Relaxed structures: CdS

In CdS, one S atom in 18 was replaced by Cl, As or Br. All runs used one cell of 36 atoms, in which the atoms and the lattice relaxed.

Cl substituting for S in CdS (P63mc), 1 in 18, relaxed in PBE (Quantum ESPRESSO):
{"group": "R3m", "cell": {"a": 12.674, "c": 20.691}, "sites": [["Cd", "3a", 0, 0, 0.2781], ["Cd", "3a", 0, 0, 0.612], ["Cd", "3a", 0, 0, 0.9321], ["Cd", "9b", 0.0899, 0.545, 0.7814], ["Cd", "9b", 0.1108, 0.2215, 0.4442], ["Cd", "9b", 0.1108, 0.2216, 0.7787], ["Cd", "18c", 0.0006, 0.3314, 0.6109], ["Cl", "3a", 0, 0, 0.0688], ["S", "3a", 0, 0, 0.4025], ["S", "3a", 0, 0, 0.7375], ["S", "9b", 0.1089, 0.5545, 0.5707], ["S", "9b", 0.1105, 0.221, 0.5692], ["S", "9b", 0.111, 0.222, 0.2369], ["S", "18c", 0.0001, 0.3317, 0.7358]]}

Cl substituting for S in CdS (P63mc), 1 in 18, relaxed in vdW-DF-cx (SIESTA):
{"group": "R3m", "cell": {"a": 12.452, "c": 20.318}, "sites": [["Cd", "3a", 0, 0, 0.2785], ["Cd", "3a", 0, 0, 0.612], ["Cd", "3a", 0, 0, 0.9352], ["Cd", "9b", 0.0916, 0.5458, 0.7803], ["Cd", "9b", 0.1103, 0.2206, 0.7804], ["Cd", "9b", 0.1108, 0.5554, 0.1097], ["Cd", "18c", 0.0034, 0.3367, 0.2772], ["Cl", "3a", 0, 0, 0.0699], ["S", "3a", 0, 0, 0.4028], ["S", "3a", 0, 0, 0.7375], ["S", "9b", 0.1086, 0.5543, 0.5723], ["S", "9b", 0.1101, 0.2203, 0.5682], ["S", "9b", 0.1106, 0.2213, 0.2366], ["S", "18c", 0.0011, 0.331, 0.7356]]}

As substituting for S in CdS (P63mc), 1 in 18, spin-polarized, relaxed in PBE (Quantum ESPRESSO):
{"group": "R3m", "cell": {"a": 12.603, "c": 20.696}, "sites": [["As", "3a", 0, 0, 0.4008], ["Cd", "3a", 0, 0, 0.2752], ["Cd", "3a", 0, 0, 0.6116], ["Cd", "3a", 0, 0, 0.9439], ["Cd", "9b", 0.1086, 0.5543, 0.1149], ["Cd", "9b", 0.1104, 0.5552, 0.776], ["Cd", "9b", 0.1111, 0.5556, 0.4449], ["Cd", "18c", 0.0005, 0.3313, 0.278], ["S", "3a", 0, 0, 0.0685], ["S", "3a", 0, 0, 0.7369], ["S", "9b", 0.1095, 0.5548, 0.239], ["S", "9b", 0.1098, 0.5549, 0.9], ["S", "9b", 0.1106, 0.5553, 0.5697], ["S", "18c", 0.0011, 0.3341, 0.4028]]}

As substituting for S in CdS (P63mc), 1 in 18, spin-polarized, relaxed in vdW-DF-cx (SIESTA):
{"group": "R3m", "cell": {"a": 12.374, "c": 20.348}, "sites": [["As", "3a", 0, 0, 0.3998], ["Cd", "3a", 0, 0, 0.2739], ["Cd", "3a", 0, 0, 0.6124], ["Cd", "3a", 0, 0, 0.9438], ["Cd", "9b", 0.1096, 0.5548, 0.7749], ["Cd", "9b", 0.1105, 0.5552, 0.1155], ["Cd", "9b", 0.1108, 0.5554, 0.4454], ["Cd", "18c", 0.0009, 0.3308, 0.2783], ["S", "3a", 0, 0, 0.0683], ["S", "3a", 0, 0, 0.7375], ["S", "9b", 0.1094, 0.5547, 0.2396], ["S", "9b", 0.1099, 0.5549, 0.8989], ["S", "9b", 0.1102, 0.5551, 0.57], ["S", "18c", 0.0022, 0.3342, 0.4028]]}

Br substituting for S in CdS (P63mc), 1 in 18, relaxed in vdW-DF-cx (SIESTA):
{"group": "R3m", "cell": {"a": 12.474, "c": 20.372}, "sites": [["Br", "3a", 0, 0, 0.4034], ["Cd", "3a", 0, 0, 0.2641], ["Cd", "3a", 0, 0, 0.6114], ["Cd", "3a", 0, 0, 0.9455], ["Cd", "9b", 0.0844, 0.5422, 0.1158], ["Cd", "9b", 0.1107, 0.2213, 0.1127], ["Cd", "9b", 0.111, 0.2219, 0.7767], ["Cd", "18c", 0.001, 0.3307, 0.944], ["S", "3a", 0, 0, 0.0709], ["S", "3a", 0, 0, 0.7358], ["S", "9b", 0.1077, 0.5538, 0.9043], ["S", "9b", 0.1101, 0.2202, 0.9017], ["S", "9b", 0.1109, 0.5555, 0.2378], ["S", "18c", 0.0031, 0.3363, 0.7354]]}
